Relaxed structures: SeBr

Biaxial strain was applied to SeBr in the (010) plane. Positive strain is tensile. The atoms and the rest of the lattice relaxed, so that the only stress is the imposed one.

SeBr (Aea2), relaxed in rev-vdW-DF2 (VASP):
{"group": "Aea2", "cell": {"a": 15.161, "b": 6.379, "c": 4.724}, "sites": [["Br", "8b", 0.1692, 0.4463, 0.5116], ["Se", "8b", 0.0499, 0.3601, 0.1758]]}

SeBr (Aea2), -0.8% biaxial strain in the (010) plane, relaxed in rev-vdW-DF2 (VASP):
{"group": "Aea2", "cell": {"a": 15.039, "b": 6.404, "c": 4.686}, "sites": [["Br", "8b", 0.1699, 0.4476, 0.5135], ["Se", "8b", 0.0502, 0.3601, 0.1739]]}

SeBr (Aea2), +0.8% biaxial strain in the (010) plane, relaxed in rev-vdW-DF2 (VASP):
{"group": "Aea2", "cell": {"a": 15.282, "b": 6.356, "c": 4.762}, "sites": [["Br", "8b", 0.1683, 0.4453, 0.5096], ["Se", "8b", 0.0497, 0.3602, 0.1778]]}

SeBr (Aea2), +1.6% biaxial strain in the (010) plane, relaxed in rev-vdW-DF2 (VASP):
{"group": "Aea2", "cell": {"a": 15.403, "b": 6.333, "c": 4.8}, "sites": [["Br", "8b", 0.1675, 0.4443, 0.5078], ["Se", "8b", 0.0494, 0.3602, 0.1796]]}

SeBr (Aea2), +1.6% biaxial strain in the (010) plane, other dimensions held, relaxed in rev-vdW-DF2 (VASP):
{"group": "Aea2", "cell": {"a": 15.403, "b": 6.379, "c": 4.8}, "sites": [["Br", "8b", 0.1674, 0.4455, 0.5076], ["Se", "8b", 0.0494, 0.3614, 0.1798]]}
